Relaxed structures: DyBi2O4Cl

In DyBi2O4Cl, one Bi atom in 8 was replaced by Zn or Ge. All runs used one cell of 32 atoms, in which the atoms and the lattice relaxed.

Zn substituting for Bi in DyBi2O4Cl (P4/mmm), 1 in 8, spin-polarized, relaxed in PBE (VASP):
{"group": "I4mm", "cell": {"a": 7.761, "c": 18.081}, "sites": [["Bi", "2a", 0, 0, 0.1084], ["Bi", "2a", 0, 0, 0.3897], ["Bi", "2a", 0, 0, 0.8899], ["Bi", "4b", 0, 0.5, 0.1104], ["Bi", "4b", 0, 0.5, 0.3891], ["Cl", "8c", 0.2458, 0.2458, 0.995], ["Dy", "8c", 0.2498, 0.2498, 0.7485], ["O", "8d", 0, 0.2475, 0.1723], ["O", "8d", 0, 0.2496, 0.3254], ["O", "8d", 0, 0.2499, 0.8255], ["O", "8d", 0, 0.2544, 0.6748], ["Zn", "2a", 0, 0, 0.6472]]}
